Crystal record: YFe2Co (R-3m)

The starting structure is that of YCo3 (R-3m), with the Co on one of its sites replaced by Fe.

Method
VASP relaxed the atoms and the lattice in PBE, with PBE PAW potentials (Fe_pv, Co, Y_sv), a 520 eV cutoff, Gaussian smearing of 0.1 eV and 6×6×6 k-points along the computed cell's own vectors. The spins are collinear and spin–orbit coupling is left out, so no moment has an orbital part. An atom's moment is the part within a sphere round it, so the atoms' moments needn't add up to the cell's. In a test, such moments on V to Ni lay typically 0.2 to 0.4 μB from measured ordered moments. In a test, a search of spin orders like the one below ended with antiparallel spins for three in four known antiferromagnets, and with parallel ones for seven in eight ferromagnets.

Computing times, on virtual CPUs of a shared Intel Xeon server
Method | k-points | Work | Runs | Total CPU time
PBE (VASP) | 6×6×6 | 1 cell of 12 atoms, relaxed | 7 | 17 h
A total includes any relaxation, mostly from another method's geometry, and further runs for band edges, spin states, other properties or references, whose cells and meshes can differ.

The PBE formation energy is against the pure elements, each relaxed by the same method, and has no fitted corrections. In a test on known compounds, such values lay typically 0.05 eV per atom from measured enthalpies, and over 0.18 in one case of ten. It doesn't show whether the crystal is stable against other compounds.

Structure
The crystal is trigonal, R-3m (No. 166, hexagonal axes), with a = 5.094 Å, c = 24.387 Å. These and the sites are of the conventional cell, and the computed one has 12 atoms.

Element | Site | Position | Spin moment in PBE (μB)
Fe | 18h | 0.0010, 0.5005, 0.0814 | 2.36
Co | 3b | 0, 0, 1/2 | 1.32
Co | 6c | 0, 0, 0.3320 | 1.55
Y | 6c | 0, 0, 0.1420 | −0.51
Y | 3a | 0, 0, 0 | −0.38

Results
Property | Method and value
Net spin moment of the 12-atom cell | PBE gives 16.59 μB
Formation energy | PBE gives −0.113 eV/atom
Volume | PBE gives 15.22 Å³ per atom

In PBE the state given has antiparallel spins that don't cancel, and no gap or one of under 0.1 eV. Its spins started with sizes of 3 μB on Fe and 2.5 μB on Co. The crystal was first relaxed from a start with parallel spins, and two other patterns of signs were then tried at that geometry. The first state is the one given. The nearest other had antiparallel spins that cancel, and lay 54 meV per atom of Co or Fe above it. An order that wasn't tried may lie lower. The relaxation kept the symmetry of the atoms and their starting spins. Any distortions of under 0.02 Å were then averaged out.